Relaxed structures: MgTe

One point defect at a time was put into strained MgTe: Mg vacancy; Te vacancy; Te interstitial. The perfect cell has 32 atoms. Its lattice was held, and the atoms relaxed.

MgTe (Cmc21), under +1.5% of biaxial strain in the (10-10) plane, relaxed in PBE (VASP):
{"group": "Cmc2_1", "cell": {"a": 4.676, "b": 7.864, "c": 7.611}, "sites": [["Mg", "4a", 0, 0.3338, 0.5019], ["Te", "4a", 0, 0.3289, 0.1281]]}

A neutral Mg vacancy in MgTe (Cmc21), under +1.5% of biaxial strain in the (10-10) plane, 32-atom cell, spin-polarized, relaxed in PBE (VASP):
31
Lattice="0 7.6115 -7.8641 0 7.6115 7.8641 9.3525 7.6115 0" pbc="T T T"
Te 7.014 12.415 -6.51
Mg 4.683 11.401 -5.252
Te 9.34 16.214 -5.231
Mg 4.705 7.627 -2.697
Te 0.001 12.395 -2.575
Te 4.681 12.388 -2.598
Te 9.348 12.388 -2.598
Mg 4.687 15.232 -2.558
Mg 9.342 15.232 -2.558
Te 2.374 8.585 -1.363
Te 7.014 8.585 -1.355
Mg 2.329 3.821 -1.311
Mg 2.347 11.433 -1.311
Mg 7.014 11.438 -1.296
Mg 7.014 19.043 -1.289
Te 7.014 16.203 -1.25
Te 2.345 4.779 1.343
Mg 2.35 7.628 1.307
Mg 7.014 7.643 1.308
Te 2.332 12.391 1.343
Mg 2.327 15.239 1.307
Te 7.014 12.364 1.35
Te 4.693 16.182 2.509
Te 9.336 16.182 2.509
Te 4.689 8.602 2.633
Mg 4.68 11.459 2.632
Mg 9.349 11.459 2.632
Mg 9.346 19.012 2.612
Mg 9.323 15.238 5.167
Te 4.675 12.395 5.289
Te 2.302 8.585 6.501

A neutral Te vacancy in MgTe (Cmc21), under +1.5% of biaxial strain in the (10-10) plane, 32-atom cell, relaxed in PBE (VASP):
31
Lattice="0 7.6115 -7.8641 0 7.6115 7.8641 9.3525 7.6115 0" pbc="T T T"
Mg 4.8 11.549 -5.383
Te 9.285 16.083 -5.317
Mg 4.679 7.628 -2.653
Te 4.747 12.409 -2.666
Te 9.282 12.409 -2.666
Mg 4.721 15.284 -2.604
Mg 9.308 15.284 -2.604
Te 9.306 19.997 -2.523
Mg 2.304 3.853 -1.352
Te 2.34 8.605 -1.365
Mg 2.372 11.464 -1.352
Te 7.014 8.488 -1.292
Mg 7.014 11.361 -1.294
Te 7.014 16.351 -1.287
Mg 7.014 19.269 -0.863
Te 2.313 4.778 1.341
Mg 7.014 7.176 1.268
Mg 2.321 7.648 1.303
Te 2.363 12.39 1.341
Te 7.014 12.371 1.35
Mg 7.014 15.224 1.288
Mg 2.355 15.26 1.303
Te 4.744 8.472 2.547
Mg 9.229 19.16 2.481
Te 4.708 16.283 2.562
Te 9.321 16.283 2.562
Mg 4.711 11.351 2.673
Mg 9.317 11.351 2.673
Mg 9.35 15.24 5.211
Te 4.723 12.386 5.341
Te 2.336 8.605 6.499

A neutral Te interstitial in MgTe (Cmc21), under +1.5% of biaxial strain in the (10-10) plane, 32-atom cell, relaxed in PBE (VASP):
33
Lattice="0 7.6115 -7.8641 0 7.6115 7.8641 9.3525 7.6115 0" pbc="T T T"
Te 6.992 12.433 -6.611
Mg 4.66 11.401 -5.463
Te 0.067 8.501 -5.336
Te 4.582 12.408 -2.844
Mg 4.676 7.544 -2.713
Mg 0.015 7.639 -2.653
Te 9.345 12.4 -2.657
Mg 4.742 15.268 -2.688
Te 0.145 12.366 -2.42
Mg 6.987 11.236 -1.79
Te 7.052 8.465 -1.472
Te 2.387 8.568 -1.402
Te 7.059 16.274 -1.412
Mg 6.991 19.094 -1.409
Mg 2.23 3.732 -1.311
Mg 2.495 11.384 -1.212
Te 5.936 12.683 0.303
Mg 7.033 7.661 1.241
Mg 2.398 15.156 1.231
Te 2.331 4.826 1.267
Mg 2.381 7.684 1.265
Mg 7.028 15.253 1.251
Te 2.258 12.355 1.399
Te 0.035 8.637 2.505
Te 4.728 8.64 2.528
Te 4.681 16.199 2.528
Mg 9.277 19.06 2.564
Mg 4.652 11.472 2.662
Mg 0.375 3.643 2.83
Te 7.374 12.685 2.751
Mg 0.063 7.567 5.111
Te 4.525 12.348 5.35
Te 2.363 8.527 6.458
